Relaxed structures: AuPd4NiSn2

In AuPd4NiSn2, every Au atom was replaced by Co, Ag or In. Each began in the structure of AuPd4NiSn2, and the atoms and the lattice relaxed within its symmetry.

CoPd4NiSn2 (Amm2), held on the lattice of AuPd4NiSn2, spin-polarized, relaxed in PBEsol (VASP):
{"group": "Amm2", "cell": {"a": 4.567, "b": 5.671, "c": 9.648}, "sites": [["Co", "2a", 0, 0, 0.8451], ["Ni", "2b", 0.5, 0, 0.1594], ["Pd", "4d", 0, 0.2479, 0.0868], ["Pd", "4e", 0.5, 0.2438, 0.9123], ["Sn", "2a", 0, 0, 0.3306], ["Sn", "2b", 0.5, 0, 0.6665]]}
